Relaxed structures: Sr2TeI2

In Sr2TeI2, every Te atom was replaced by S or Se. Each began in the structure of Sr2TeI2, and the atoms and the lattice relaxed within its symmetry.

Sr2TeI2 (P-3m1), relaxed in vdW-DF2 (VASP):
{"group": "P-3m1", "cell": {"a": 4.864, "c": 11.096}, "sites": [["I", "2d", "1/3", "2/3", 0.3437], ["Sr", "2d", "1/3", "2/3", 0.8218], ["Te", "1a", 0, 0, 0]]}

Sr2TeI2 (P-3m1), relaxed in r2SCAN+D4 (VASP):
{"group": "P-3m1", "cell": {"a": 4.756, "c": 10.921}, "sites": [["I", "2d", "1/3", "2/3", 0.3416], ["Sr", "2d", "1/3", "2/3", 0.8233], ["Te", "1a", 0, 0, 0]]}

Sr2TeI2 (P-3m1), relaxed in optB88-vdW (CP2K):
{"group": "P-3m1", "cell": {"a": 4.73, "c": 10.88}, "sites": [["I", "2d", "1/3", "2/3", 0.3454], ["Sr", "2d", "1/3", "2/3", 0.822], ["Te", "1a", 0, 0, 0]]}

Sr2SI2 (P-3m1), relaxed in HSE06+D3 (VASP):
{"group": "P-3m1", "cell": {"a": 4.477, "c": 10.87}, "sites": [["I", "2d", "1/3", "2/3", 0.3324], ["S", "1a", 0, 0, 0], ["Sr", "2d", "1/3", "2/3", 0.8461]]}

Sr2SI2 (P-3m1), relaxed in rVV10 (Quantum ESPRESSO):
{"group": "P-3m1", "cell": {"a": 4.475, "c": 10.649}, "sites": [["I", "2d", "1/3", "2/3", 0.3439], ["S", "1a", 0, 0, 0], ["Sr", "2d", "1/3", "2/3", 0.8417]]}

Sr2SI2 (P-3m1), relaxed in LDA (GPAW):
{"group": "P-3m1", "cell": {"a": 4.367, "c": 10.415}, "sites": [["I", "2d", "1/3", "2/3", 0.6563], ["S", "1a", 0, 0, 0], ["Sr", "2d", "1/3", "2/3", 0.1579]]}

Sr2SI2 (P-3m1), relaxed in vdW-DF2 (VASP):
{"group": "P-3m1", "cell": {"a": 4.577, "c": 10.971}, "sites": [["I", "2d", "1/3", "2/3", 0.6628], ["S", "1a", 0, 0, 0], ["Sr", "2d", "1/3", "2/3", 0.1561]]}

Sr2SI2 (P-3m1), relaxed in r2SCAN+D4 (VASP):
{"group": "P-3m1", "cell": {"a": 4.481, "c": 10.811}, "sites": [["I", "2d", "1/3", "2/3", 0.3358], ["S", "1a", 0, 0, 0], ["Sr", "2d", "1/3", "2/3", 0.8447]]}

Sr2SI2 (P-3m1), relaxed in optB88-vdW (CP2K):
{"group": "P-3m1", "cell": {"a": 4.482, "c": 10.757}, "sites": [["I", "2d", "1/3", "2/3", 0.661], ["S", "1a", 0, 0, 0], ["Sr", "2d", "1/3", "2/3", 0.1572]]}

Sr2SeI2 (P-3m1), relaxed in HSE06+D3 (VASP) (doubtful: two programs disagree under rVV10):
{"group": "P-3m1", "cell": {"a": 4.577, "c": 10.939}, "sites": [["I", "2d", "1/3", "2/3", 0.6666], ["Se", "1a", 0, 0, 0], ["Sr", "2d", "1/3", "2/3", 0.1608]]}

Sr2SeI2 (P-3m1), relaxed in rVV10 (Quantum ESPRESSO) (doubtful: two programs disagree under rVV10):
{"group": "P-3m1", "cell": {"a": 4.578, "c": 10.685}, "sites": [["I", "2d", "1/3", "2/3", 0.6538], ["Se", "1a", 0, 0, 0], ["Sr", "2d", "1/3", "2/3", 0.1663]]}

Sr2SeI2 (P-3m1), relaxed in LDA (GPAW):
{"group": "P-3m1", "cell": {"a": 4.462, "c": 10.447}, "sites": [["I", "2d", "1/3", "2/3", 0.3455], ["Se", "1a", 0, 0, 0], ["Sr", "2d", "1/3", "2/3", 0.8346]]}

Sr2SeI2 (P-3m1), relaxed in vdW-DF2 (VASP):
{"group": "P-3m1", "cell": {"a": 4.685, "c": 11.023}, "sites": [["I", "2d", "1/3", "2/3", 0.3394], ["Se", "1a", 0, 0, 0], ["Sr", "2d", "1/3", "2/3", 0.836]]}

Sr2SeI2 (P-3m1), relaxed in r2SCAN+D4 (VASP):
{"group": "P-3m1", "cell": {"a": 4.578, "c": 10.859}, "sites": [["I", "2d", "1/3", "2/3", 0.6625], ["Se", "1a", 0, 0, 0], ["Sr", "2d", "1/3", "2/3", 0.1624]]}

Sr2SeI2 (P-3m1), relaxed in optB88-vdW (CP2K):
{"group": "P-3m1", "cell": {"a": 4.576, "c": 10.821}, "sites": [["I", "2d", "1/3", "2/3", 0.3412], ["Se", "1a", 0, 0, 0], ["Sr", "2d", "1/3", "2/3", 0.8351]]}

Sr2SeI2 (P-3m1), held on the lattice of Sr2TeI2, relaxed in HSE06+D3 (VASP):
{"group": "P-3m1", "cell": {"a": 4.757, "c": 11.004}, "sites": [["I", "2d", "1/3", "2/3", 0.3202], ["Se", "1a", 0, 0, 0], ["Sr", "2d", "1/3", "2/3", 0.8438]]}

Sr2SeI2 (P-3m1), held on the lattice of Sr2TeI2, relaxed in rVV10 (Quantum ESPRESSO):
{"group": "P-3m1", "cell": {"a": 4.758, "c": 10.726}, "sites": [["I", "2d", "1/3", "2/3", 0.3352], ["Se", "1a", 0, 0, 0], ["Sr", "2d", "1/3", "2/3", 0.8371]]}

Sr2SeI2 (P-3m1), held on the lattice of Sr2TeI2, relaxed in LDA (GPAW):
{"group": "P-3m1", "cell": {"a": 4.637, "c": 10.477}, "sites": [["I", "2d", "1/3", "2/3", 0.6671], ["Se", "1a", 0, 0, 0], ["Sr", "2d", "1/3", "2/3", 0.1611]]}

Sr2SeI2 (P-3m1), held on the lattice of Sr2TeI2, relaxed in vdW-DF2 (VASP):
{"group": "P-3m1", "cell": {"a": 4.864, "c": 11.096}, "sites": [["I", "2d", "1/3", "2/3", 0.6718], ["Se", "1a", 0, 0, 0], ["Sr", "2d", "1/3", "2/3", 0.1605]]}

Sr2SeI2 (P-3m1), held on the lattice of Sr2TeI2, relaxed in r2SCAN+D4 (VASP):
{"group": "P-3m1", "cell": {"a": 4.756, "c": 10.92}, "sites": [["I", "2d", "1/3", "2/3", 0.3245], ["Se", "1a", 0, 0, 0], ["Sr", "2d", "1/3", "2/3", 0.8421]]}

Sr2SeI2 (P-3m1), held on the lattice of Sr2TeI2, relaxed in optB88-vdW (CP2K):
{"group": "P-3m1", "cell": {"a": 4.73, "c": 10.884}, "sites": [["I", "2d", "1/3", "2/3", 0.3315], ["Se", "1a", 0, 0, 0], ["Sr", "2d", "1/3", "2/3", 0.8381]]}
